Relaxed structures: Zr2CN

In Zr2CN, every Zr atom was replaced by Ti or Hf. Each began in the structure of Zr2CN, and the atoms and the lattice relaxed within its symmetry.

Ti2CN (R-3m), held on the lattice of Zr2CN, relaxed in PBEsol:
{"group": "R-3m", "cell": {"a": 3.262, "c": 15.993}, "sites": [["C", "3a", 0, 0, 0], ["N", "3b", 0, 0, 0.5], ["Ti", "6c", 0, 0, 0.2518]]}
